SnPbTi2O6 (Amm2)

SnPbTi2O6 was derived from BaSrTi2O6 (Cm; itself made from BaTiO3 by substitution) by replacing Sr by Pb, then replacing Ba by Sn.

Method
r2SCAN: meta-GGA DFT (VASP), gave the structure
HSE06: hybrid DFT (VASP), at the r2SCAN geometry
PBEsol: plane-wave DFT (VASP), relaxed for itself

Computing times, on virtual CPUs of a shared Intel Xeon server
Method | k-points | One run
r2SCAN (VASP) | 6×6×3 | not given
r2SCAN (GPAW) | 6×6×3 | 21 min on 8 CPUs
PBEsol (VASP) | 6×6×3 | not given
mBJ (VASP) | 6×6×3 | not given
HSE06 (VASP) | 4×4×2 | not given
One run is the wall time to compute the 10-atom cell from scratch, at fixed geometry with those k-points, plus any analysis of its bands, orbitals and charges, which differs between methods.

A machine-learned potential finds that this structure, once disturbed, distorts and gains at least 26 meV per atom. Spin-orbit coupling is left out of the properties listed below, though the crystal holds Pb.

Structure
{"space_group": "Amm2 (No. 38)", "abc_angstrom": [7.749, 5.631, 5.799], "angles": [90, 90, 90], "sites": [["O", "8f", 0.2487, 0.2442, 0.2156], ["O", "2b", 0.5, 0, 0.4638], ["O", "2a", 0, 0, 0.453], ["Ti", "4c", 0.2504, 0, 0.5206], ["Pb", "2b", 0.5, 0, 0.0426], ["Sn", "2a", 0, 0, 0.0791]]}

Properties
Property | r2SCAN | HSE06 | PBEsol
Band gap (eV) | 1.85 | 2.63 | 1.49
Formation energy (eV/atom) | −2.528 | n/a | −2.395
Volume per atom (Å³) | 12.65 | n/a | 12.40
Harmonic-mean electron mass (m_e) | 0.994 | n/a | 0.883
Harmonic-mean hole mass (m_e) | 0.51 | n/a | 0.45
Highest TO phonon at Γ (cm⁻¹) | n/a | n/a | 692

In r2SCAN the gap is direct; the valence edge is mainly O p and Sn s; the conduction edge is mainly Ti d.

Stability
At 0 K, PBEsol finds no imaginary vibration at the zone centre, though the machine-learned potential MACE-MPA-0 finds it unstable against strain.